Crystal record: Sr2Pd4P3 (I-4m2)

The starting structure is a calculated one, made by putting other elements into a structure from the Materials Project or the Crystallography Open Database and relaxing it with the learned potential PET-OMat.

Our DFT code relaxed the cell in r2SCAN, with our DFT code's soft PAW datasets, plane waves to 500 eV, Gaussian smearing of 0.1 eV. That geometry also served for the hybrid HSE06 (our DFT code). A copy was also relaxed with PBEsol (our DFT code).

Computing times, on virtual CPUs of a shared AMD EPYC server
Method | k-points | One run
r2SCAN (our DFT code) | 7×7×7 | 76 s on 1 CPU
r2SCAN (VASP) | 7×7×7 | not given
PBEsol (our DFT code) | 7×7×7 | 44 s on 1 CPU
r2SCAN+rVV10 (our DFT code) | 7×7×7 | 60 s on 1 CPU
HLE17 (VASP) | 7×7×7 | not given
HSE06 (our DFT code) | 7×7×7 | 81 s on 8 CPUs
HISS (our DFT code) | 7×7×7 | 95 s on 8 CPUs
One run is the wall time to compute the 9-atom cell from scratch, at fixed geometry with those k-points, plus any analysis of its bands, orbitals and charges, which differs between methods.

The formation energy's elemental references include orthorhombic P. HSE06 tends to make a metal's bands too wide and its moments too large, so a GGA is often nearer to measurement. The density of states is a broadened average over interpolated bands, and can be 20% or more from the value at the Fermi level itself.

The crystal is tetragonal (I-4m2). Its primitive cell in POSCAR format:
Sr2Pd4P3
1.0
0 -4.2174 0
-4.2174 0 0
2.1087 2.1087 -9.6329
P Sr Pd
3 2 4
Direct
0.75 0.25 0.5
0.5715 0.5715 0.143
0.4285 0.4285 0.857
0.8713 0.8713 0.7425
0.1287 0.1287 0.2575
0.6966 0.6966 0.3931
0.3034 0.3034 0.6069
0.5002 0.0002 0.0003
0.9998 0.4998 0.9997

Formation energy (eV/atom): r2SCAN gives −0.969, PBEsol gives −0.929
Volume per atom (Å³): r2SCAN gives 19.04, PBEsol gives 18.48
Bulk modulus (GPa): PBEsol gives 112
Density of states at E_F (states/eV per atom): r2SCAN gives 0.44, HSE06 gives 0.30, PBEsol gives 0.51
Shear modulus (GPa): PBEsol gives 44
Debye temperature from elasticity (K): PBEsol gives 316

It has no band gap in r2SCAN. It has none in HSE06 or HISS either.

At 0 K, PBEsol finds no imaginary vibration at the zone centre.